Relaxed structures: BiSbO4

In BiSbO4, every Sb atom was replaced by V or Ta. Each began in the structure of BiSbO4, and the atoms and the lattice relaxed within its symmetry.

BiVO4 (P-4m2), held on the lattice of BiSbO4, spin-polarized, relaxed in PBE (VASP):
{"group": "P-4m2", "cell": {"a": 3.69, "c": 5.861}, "sites": [["Bi", "1a", 0, 0, 0], ["O", "2g", 0, 0.5, 0.3789], ["O", "2g", 0, 0.5, 0.7911], ["V", "1c", 0.5, 0.5, 0.5]]}
